Relaxed structures: Ba2Zn2Sn

In Ba2Zn2Sn, every Sn atom was replaced by Ge, In or Pb. Each began in the structure of Ba2Zn2Sn, and the atoms and the lattice relaxed within its symmetry.

Ba2Zn2Sn (C2/c), relaxed in HSE06:
{"group": "C2/c", "cell": {"a": 10.892, "b": 6.555, "c": 8.986, "beta": 103.31}, "sites": [["Ba", "8f", 0.146, 0.1359, 0.6492], ["Sn", "4e", 0, 0.3761, 0.25], ["Zn", "8f", 0.144, 0.3611, 0.9974]]}

Ba2Zn2Ge (C2/c), relaxed in PBEsol (doubtful: two programs disagree under PBEsol):
{"group": "C2/c", "cell": {"a": 10.96, "b": 6.212, "c": 8.227, "beta": 102.95}, "sites": [["Ba", "8f", 0.1542, 0.1022, 0.1645], ["Ge", "4e", 0, 0.3584, 0.75], ["Zn", "8f", 0.1111, 0.3921, 0.4903]]}

Ba2Zn2Ge (C2/c), relaxed in HSE06 (doubtful: the cells may differ in a second way, such as a distortion that only some of them made, so their differences needn't come from the stated change):
{"group": "C2/c", "cell": {"a": 11.582, "b": 6.251, "c": 8.39, "beta": 102.5}, "sites": [["Ba", "8f", 0.152, 0.0983, 0.166], ["Ge", "4e", 0, 0.3593, 0.75], ["Zn", "8f", 0.1103, 0.4004, 0.4902]]}

Ba2Zn2In (C2/c), relaxed in PBEsol (doubtful: two programs disagree under PBEsol):
{"group": "C2/c", "cell": {"a": 10.682, "b": 6.427, "c": 8.769, "beta": 103.15}, "sites": [["Ba", "8f", 0.149, 0.1326, 0.6493], ["In", "4e", 0, 0.3731, 0.25], ["Zn", "8f", 0.1382, 0.3629, 0.9968]]}

Ba2Zn2In (C2/c), relaxed in HSE06:
{"group": "C2/c", "cell": {"a": 11.046, "b": 6.583, "c": 8.989, "beta": 102.92}, "sites": [["Ba", "8f", 0.1525, 0.123, 0.654], ["In", "4e", 0, 0.3725, 0.25], ["Zn", "8f", 0.1304, 0.369, 0.9949]]}

Ba2Zn2Pb (C2/c), relaxed in PBEsol:
{"group": "C2/c", "cell": {"a": 10.863, "b": 6.386, "c": 8.974, "beta": 104.53}, "sites": [["Ba", "8f", 0.1444, 0.1416, 0.6471], ["Pb", "4e", 0, 0.3633, 0.25], ["Zn", "8f", 0.1486, 0.3574, 0.9965]]}

Ba2Zn2Pb (C2/c), relaxed in HSE06:
{"group": "C2/c", "cell": {"a": 11.051, "b": 6.575, "c": 9.19, "beta": 104.06}, "sites": [["Ba", "8f", 0.145, 0.1435, 0.647], ["Pb", "4e", 0, 0.3684, 0.25], ["Zn", "8f", 0.1487, 0.3575, 0.9968]]}

Ba2Zn2Ge (C2/c), held on the lattice of Ba2Zn2Sn, relaxed in r2SCAN (doubtful: the cells may differ in a second way, such as a distortion that only some of them made, so their differences needn't come from the stated change):
{"group": "C2/c", "cell": {"a": 10.829, "b": 6.519, "c": 8.949, "beta": 103.9}, "sites": [["Ba", "8f", 0.1591, 0.0954, 0.6711], ["Ge", "4e", 0, 0.3828, 0.25], ["Zn", "8f", 0.1052, 0.3892, 0.9902]]}

Ba2Zn2Ge (C2/c), held on the lattice of Ba2Zn2Sn, relaxed in PBEsol (doubtful: the cells may differ in a second way, such as a distortion that only some of them made, so their differences needn't come from the stated change):
{"group": "C2/c", "cell": {"a": 10.718, "b": 6.376, "c": 8.746, "beta": 103.55}, "sites": [["Ba", "8f", 0.1575, 0.0996, 0.6693], ["Ge", "4e", 0, 0.3776, 0.25], ["Zn", "8f", 0.1097, 0.3875, 0.9918]]}

Ba2Zn2Ge (C2/c), held on the lattice of Ba2Zn2Sn, relaxed in HSE06 (doubtful: the cells may differ in a second way, such as a distortion that only some of them made, so their differences needn't come from the stated change):
{"group": "C2/c", "cell": {"a": 10.892, "b": 6.556, "c": 8.986, "beta": 103.32}, "sites": [["Ba", "8f", 0.1582, 0.099, 0.6699], ["Ge", "4e", 0, 0.385, 0.25], ["Zn", "8f", 0.1084, 0.3819, 0.9906]]}
